Relaxed structures: Ge7Si

In Ge7Si, every Si atom was replaced by C or Sn. Each began in the structure of Ge7Si, and the atoms and the lattice relaxed within its symmetry.

Ge7Si (P-43m), relaxed in r2SCAN (VASP):
{"group": "P-43m", "cell": {"a": 5.642}, "sites": [["Ge", "3c", 0, 0.5, 0.5], ["Ge", "4e", 0.247, 0.247, 0.753], ["Si", "1a", 0, 0, 0]]}

Ge7Si (P-43m), relaxed in LDA (CP2K):
{"group": "P-43m", "cell": {"a": 5.563}, "sites": [["Ge", "3c", 0, 0.5, 0.5], ["Ge", "4e", 0.2475, 0.2475, 0.7525], ["Si", "1a", 0, 0, 0]]}

Ge7Sn (P-43m), relaxed in r2SCAN (VASP):
{"group": "P-43m", "cell": {"a": 5.795}, "sites": [["Ge", "3c", 0, 0.5, 0.5], ["Ge", "4e", 0.2584, 0.2584, 0.7416], ["Sn", "1a", 0, 0, 0]]}

Ge7Sn (P-43m), relaxed in LDA (CP2K):
{"group": "P-43m", "cell": {"a": 5.703}, "sites": [["Ge", "3c", 0, 0.5, 0.5], ["Ge", "4e", 0.258, 0.258, 0.742], ["Sn", "1a", 0, 0, 0]]}
